Relaxed structures: Cs2SiAsP

One point defect at a time was put into Cs2SiAsP: P-on-Si antisite; P-on-As antisite. The perfect cell has 30 atoms. Its lattice was held, and the atoms relaxed.

A neutral P-on-Si antisite in Cs2SiAsP (Ima2), 30-atom cell, spin-polarized, relaxed in PBEsol (GPAW):
30
Lattice="-7.1307 -3.1415 3.7424 -7.1307 3.1415 -3.7424 0 -12.5659 -7.4849" pbc="T T T"
P -5.916 -9.435 -8.553
Si -7.177 -7.834 -7.494
Si -7.155 -4.706 -7.515
P -7.119 -10.994 -7.445
As -8.601 -9.368 -6.351
As -5.645 -12.632 -6.336
Cs -2.018 -12.542 -6.265
Cs -12.242 -9.421 -6.26
As -5.815 -6.281 -6.304
As -8.5 -3.13 -6.314
Cs -9.209 -12.556 -5.025
Cs -5.048 -9.438 -5.017
Cs -9.283 -6.224 -4.995
Cs -5.029 -3.152 -5.027
P -1.255 -9.415 -4.896
As -12.908 -3.155 -2.573
Cs -9.202 -9.408 -2.52
Cs -5.099 -6.295 -2.515
Cs -9.169 -3.145 -2.485
Cs -5.056 -0.032 -2.497
Cs -2.109 -3.13 -1.262
P -5.924 -9.425 -1.152
P -5.879 -3.159 -1.153
Cs -12.103 -0.059 -1.238
P -8.375 -6.273 -1.131
P -8.311 0.013 -1.082
Si -7.144 -7.853 -0.029
Si -7.118 -4.717 -0.023
Si -7.069 -1.588 -0.006
As -8.441 -3.133 1.19

A neutral P-on-As antisite in Cs2SiAsP (Ima2), 30-atom cell, relaxed in PBEsol (GPAW):
30
Lattice="-7.1307 -3.1415 3.7424 -7.1307 3.1415 -3.7424 0 -12.5659 -7.4849" pbc="T T T"
P -5.909 -9.446 -8.618
Si -7.137 -11.031 -7.505
Si -7.133 -7.87 -7.503
Si -7.123 -4.718 -7.501
P -5.872 -12.558 -6.374
Cs -12.238 -9.434 -6.259
As -8.48 -9.442 -6.303
As -5.772 -6.297 -6.315
As -8.466 -3.14 -6.303
Cs -2.104 -12.574 -6.215
Cs -9.247 -12.565 -5.012
Cs -5.016 -9.465 -5.037
Cs -9.245 -6.288 -5.016
Cs -4.998 -3.142 -5.016
P -1.234 -9.432 -4.869
As -12.892 -3.134 -2.563
Cs -9.175 -9.419 -2.486
Cs -5.073 -6.282 -2.497
Cs -9.162 -3.138 -2.486
Cs -5.076 0.007 -2.492
Cs -2.104 -3.138 -1.274
Cs -12.147 0.039 -1.274
P -8.385 -0.004 -1.154
P -5.889 -9.428 -1.13
P -8.347 -6.271 -1.123
P -5.88 -3.116 -1.109
Si -7.115 -7.849 -0.014
Si -7.114 -4.696 -0.006
Si -7.126 -1.533 -0.012
As -8.461 -3.124 1.195
